Relaxed structures: Zn5SSe2Te2

Films of Zn5SSe2Te2 with (010) faces were cut to different thicknesses. Each has the bulk's composition, and bare surfaces. Indices refer to the conventional cell of the ordered crystal (Cm). The in-plane lattice was held at the bulk's, and all atoms relaxed.

Zn5SSe2Te2 (Cm), relaxed in HSE06:
{"group": "Cm", "cell": {"a": 13.643, "b": 4.127, "c": 10.089, "beta": 119.71}, "sites": [["S", "2a", 0.4948, 0.5, 0.2388], ["Se", "2a", 0.2035, 0, 0.0524], ["Se", "2a", 0.4086, 0, 0.868], ["Te", "2a", 0.0994, 0.5, 0.6463], ["Te", "2a", 0.2935, 0.5, 0.4434], ["Zn", "2a", 0.0064, 0, 0.0112], ["Zn", "2a", 0.0798, 0.5, 0.3712], ["Zn", "2a", 0.2103, 0, 0.8123], ["Zn", "2a", 0.3066, 0.5, 0.1898], ["Zn", "2a", 0.397, 0, 0.6168]]}

Zn5SSe2Te2 (Cm), relaxed in PBEsol:
{"group": "Cm", "cell": {"a": 13.472, "b": 4.077, "c": 9.962, "beta": 119.74}, "sites": [["S", "2a", 0.4949, 0.5, 0.2388], ["Se", "2a", 0.2036, 0, 0.0525], ["Se", "2a", 0.4089, 0, 0.8686], ["Te", "2a", 0.0992, 0.5, 0.6457], ["Te", "2a", 0.2933, 0.5, 0.4433], ["Zn", "2a", 0.0067, 0, 0.0116], ["Zn", "2a", 0.0791, 0.5, 0.3702], ["Zn", "2a", 0.2104, 0, 0.8122], ["Zn", "2a", 0.3069, 0.5, 0.1899], ["Zn", "2a", 0.3969, 0, 0.6172]]}

The (010) surface of Zn5SSe2Te2 (Cm), 4.1 Å film, relaxed in HSE06:
20
Lattice="12.3086 -0.0027 0 -2.7256 9.714 0 0 0 15.0387" pbc="T T F"
Te 8.292 1.297 6.033
Te 9.839 5.331 5.964
Se -1.044 9.237 6.379
Se 2.977 3.342 6.517
S 4.241 7.138 6.711
Zn 10.115 2.929 6.92
Zn -0.843 6.972 7.178
Zn 5.867 8.689 7.168
Zn 3.232 1.089 7.36
Zn 4.558 4.961 7.36
Zn 12.075 0.102 7.679
Zn 8.023 5.945 7.679
Zn 6.674 2.114 7.861
Zn 1.076 3.833 7.871
Zn 2.598 7.788 8.119
S -0.551 2.282 8.327
Se 7.768 8.198 8.521
Se 6.473 4.379 8.66
Te 0.775 6.155 9.006
Te 5.047 0.476 9.075

The (010) surface of Zn5SSe2Te2 (Cm), 4.1 Å film, relaxed in PBEsol:
20
Lattice="12.1484 -0.0001 0 -2.6881 9.5922 0 0 0 15.0387" pbc="T T F"
Te 8.197 1.283 6.046
Te 9.71 5.26 5.985
Se -1.04 9.125 6.365
Se 2.936 3.303 6.49
S 4.195 7.047 6.671
Zn 9.991 2.892 6.963
Zn -0.836 6.891 7.193
Zn 5.796 8.577 7.182
Zn 3.183 1.08 7.356
Zn 4.498 4.9 7.355
Zn 11.916 0.104 7.684
Zn 7.913 5.877 7.683
Zn 6.582 2.094 7.846
Zn 1.065 3.781 7.856
Zn 2.573 7.689 8.075
S -0.535 2.251 8.367
Se 7.666 8.099 8.549
Se 6.379 4.329 8.674
Te 0.779 6.079 8.992
Te 4.98 0.464 9.054

The (010) surface of Zn5SSe2Te2 (Cm), 4.1 Å film, relaxed in r2SCAN:
20
Lattice="12.229 0.0031 0 -2.7034 9.6583 0 0 0 15.0387" pbc="T T F"
Te 8.241 1.291 6.035
Te 9.781 5.305 5.967
Se -1.03 9.186 6.385
Se 2.961 3.326 6.518
S 4.218 7.098 6.709
Zn 10.048 2.917 6.931
Zn -0.838 6.933 7.187
Zn 5.831 8.642 7.174
Zn 3.21 1.088 7.367
Zn 4.53 4.936 7.363
Zn 11.996 0.108 7.676
Zn 7.973 5.919 7.671
Zn 6.629 2.106 7.852
Zn 1.068 3.811 7.864
Zn 2.582 7.745 8.108
S -0.545 2.268 8.33
Se 7.724 8.156 8.52
Se 6.437 4.359 8.654
Te 0.774 6.118 9.004
Te 5.018 0.474 9.072

The (010) surface of Zn5SSe2Te2 (Cm), 6.1 Å film, relaxed in HSE06:
30
Lattice="12.3086 -0.0027 0 -2.7256 9.714 0 0 0 17.0774" pbc="T T F"
Te 8.312 1.361 6.207
Te 9.568 5.32 6.189
Se 2.734 3.444 6.401
Se -1.471 9.383 6.373
S 4.264 7.141 6.531
Zn -0.972 7.087 6.823
Zn 3.095 1.122 6.868
Zn 10.242 2.929 6.918
Zn 5.956 8.618 6.915
Zn 4.559 4.914 6.955
Zn 0.106 0.041 8.539
Te 4.962 0.409 8.539
Zn 7.127 1.933 8.539
S -0.501 2.371 8.539
Zn 1.495 3.726 8.539
Se 6.316 4.308 8.539
Zn 8.37 5.754 8.539
Te 0.824 6.298 8.539
Zn 3.133 7.596 8.539
Se 7.71 8.168 8.539
Zn 4.559 4.914 10.122
Zn 3.095 1.122 10.21
Zn 10.242 2.929 10.159
Zn 5.956 8.618 10.163
Zn -0.972 7.087 10.255
S 4.264 7.141 10.546
Se 2.734 3.444 10.676
Se -1.471 9.383 10.704
Te 8.312 1.361 10.871
Te 9.568 5.32 10.889

The (010) surface of Zn5SSe2Te2 (Cm), 6.1 Å film, relaxed in PBEsol:
30
Lattice="12.1484 -0.0001 0 -2.6881 9.5922 0 0 0 17.0774" pbc="T T F"
Te 8.199 1.347 6.221
Te 9.439 5.254 6.203
Se 2.69 3.407 6.41
Se -1.464 9.272 6.379
S 4.2 7.054 6.531
Zn 3.043 1.112 6.924
Zn -0.97 7.005 6.875
Zn 10.101 2.896 6.966
Zn 4.49 4.857 7.007
Zn 5.868 8.514 6.964
Zn 0.121 0.036 8.539
Te 4.92 0.399 8.539
Zn 7.062 1.91 8.539
S -0.478 2.331 8.539
Zn 1.488 3.664 8.539
Se 6.258 4.255 8.539
Zn 8.29 5.68 8.539
Te 0.831 6.212 8.539
Zn 3.119 7.494 8.539
Se 7.63 8.064 8.539
Zn 10.101 2.896 10.112
Zn 4.49 4.857 10.071
Zn 5.868 8.514 10.114
Zn 3.043 1.112 10.154
Zn -0.97 7.005 10.202
S 4.2 7.054 10.546
Se 2.69 3.407 10.667
Se -1.464 9.272 10.698
Te 8.199 1.347 10.857
Te 9.439 5.254 10.875

The (010) surface of Zn5SSe2Te2 (Cm), 6.1 Å film, relaxed in r2SCAN:
30
Lattice="12.229 0.0031 0 -2.7034 9.6583 0 0 0 17.0774" pbc="T T F"
Te 8.264 1.353 6.211
Te 9.509 5.297 6.192
Se 2.718 3.427 6.41
Se -1.464 9.335 6.381
S 4.243 7.098 6.537
Zn 3.064 1.121 6.9
Zn 10.171 2.921 6.94
Zn -0.974 7.055 6.851
Zn 5.916 8.571 6.941
Zn 4.526 4.887 6.984
Zn 0.105 0.043 8.539
Te 4.94 0.407 8.539
Zn 7.098 1.921 8.539
S -0.493 2.357 8.539
Zn 1.488 3.701 8.539
Se 6.29 4.283 8.539
Zn 8.332 5.723 8.539
Te 0.826 6.262 8.539
Zn 3.127 7.55 8.539
Se 7.672 8.124 8.539
Zn 10.171 2.921 10.137
Zn 4.526 4.887 10.093
Zn 5.916 8.571 10.137
Zn 3.064 1.121 10.178
Zn -0.974 7.055 10.226
S 4.243 7.098 10.541
Se 2.718 3.427 10.667
Se -1.464 9.335 10.697
Te 8.264 1.353 10.867
Te 9.509 5.297 10.885

The (010) surface of Zn5SSe2Te2 (Cm), 8.2 Å film, relaxed in HSE06:
40
Lattice="12.3086 -0.0027 0 -2.7256 9.714 0 0 0 19.1161" pbc="T T F"
Te 8.339 1.378 6.124
Te 9.597 5.3 6.143
Se 2.72 3.436 6.34
Se -1.497 9.348 6.34
S 4.257 7.174 6.532
Zn 3.026 1.121 6.898
Zn -0.993 7.074 6.903
Zn 10.202 2.933 7.043
Zn 4.468 4.95 7.029
Zn 5.906 8.68 7.016
Zn 6.985 2.031 8.289
Zn 1.432 3.702 8.405
Zn 8.263 5.814 8.353
Zn 3.065 7.652 8.449
Zn 0.056 0.018 8.451
Te 4.898 0.439 8.536
S -0.52 2.342 8.614
Se 6.228 4.382 8.583
Te 0.815 6.279 8.583
Se 7.636 8.207 8.635
Te 8.332 1.42 10.534
Se 2.845 3.351 10.481
S 4.272 7.197 10.502
Se -1.289 9.241 10.533
Te 9.69 5.294 10.58
Zn 10.582 2.793 10.667
Zn 4.848 4.873 10.665
Zn 6.224 8.557 10.711
Zn 3.472 0.959 10.763
Zn -0.532 6.889 10.827
Zn 11.985 0.091 12.087
Zn 1.115 3.824 12.101
Zn 2.684 7.791 12.073
Zn 6.525 2.216 12.213
Zn 7.817 5.976 12.219
S -0.535 2.319 12.585
Se 6.02 4.49 12.776
Se 7.511 8.292 12.776
Te 4.805 0.445 12.974
Te 0.822 6.236 12.993

The (010) surface of Zn5SSe2Te2 (Cm), 8.2 Å film, relaxed in PBEsol:
40
Lattice="12.1484 -0.0001 0 -2.6881 9.5922 0 0 0 19.1161" pbc="T T F"
Te 8.232 1.362 6.152
Te 9.469 5.23 6.173
Se 2.673 3.402 6.356
Se -1.497 9.24 6.36
S 4.198 7.088 6.534
Zn 2.967 1.115 6.956
Zn -0.997 6.995 6.96
Zn 10.06 2.898 7.107
Zn 4.397 4.895 7.081
Zn 5.819 8.572 7.071
Zn 6.912 2.008 8.306
Zn 1.419 3.647 8.418
Zn 8.175 5.74 8.373
Zn 0.065 0.015 8.474
Te 4.846 0.431 8.546
Zn 3.044 7.551 8.454
S -0.503 2.306 8.642
Se 6.159 4.33 8.596
Te 0.814 6.198 8.595
Se 7.548 8.103 8.656
Te 8.232 1.402 10.521
Se 2.818 3.307 10.46
S 4.227 7.102 10.475
Se -1.259 9.126 10.52
Zn 4.795 4.811 10.643
Te 9.576 5.227 10.57
Zn 3.445 0.944 10.743
Zn 10.462 2.755 10.663
Zn 6.149 8.443 10.698
Zn -0.506 6.804 10.81
Zn 11.815 0.098 12.035
Zn 1.089 3.776 12.046
Zn 2.642 7.694 12.009
Zn 6.421 2.199 12.156
Zn 7.697 5.911 12.161
S -0.533 2.292 12.582
Se 5.921 4.444 12.756
Se 7.403 8.198 12.76
Te 4.739 0.434 12.943
Te 0.814 6.158 12.964

The (010) surface of Zn5SSe2Te2 (Cm), 8.2 Å film, relaxed in r2SCAN:
40
Lattice="12.229 0.0031 0 -2.7034 9.6583 0 0 0 19.1161" pbc="T T F"
Te 8.293 1.368 6.138
Te 9.534 5.276 6.159
Se 2.701 3.422 6.349
Se -1.498 9.303 6.355
S 4.239 7.132 6.538
Zn 2.989 1.123 6.925
Zn -1 7.044 6.931
Zn 5.869 8.631 7.044
Zn 10.132 2.923 7.07
Zn 4.435 4.924 7.055
Zn 6.954 2.021 8.301
Zn 1.426 3.678 8.41
Zn 8.223 5.782 8.371
Zn 0.057 0.018 8.467
Te 4.872 0.437 8.529
Zn 3.058 7.607 8.45
S -0.512 2.327 8.625
Se 6.196 4.359 8.587
Te 0.816 6.244 8.578
Se 7.595 8.162 8.647
Te 8.282 1.417 10.538
Se 2.832 3.331 10.469
S 4.251 7.158 10.491
Se -1.27 9.187 10.529
Zn 4.82 4.849 10.649
Te 9.635 5.268 10.588
Zn 3.46 0.951 10.745
Zn 10.525 2.78 10.666
Zn 6.189 8.509 10.706
Zn -0.512 6.848 10.815
Zn 2.666 7.751 12.046
Zn 11.901 0.096 12.061
Zn 1.106 3.8 12.072
Zn 6.466 2.217 12.185
Zn 7.752 5.953 12.192
S -0.524 2.301 12.578
Se 5.969 4.476 12.761
Se 7.464 8.252 12.767
Te 4.771 0.445 12.957
Te 0.826 6.196 12.978
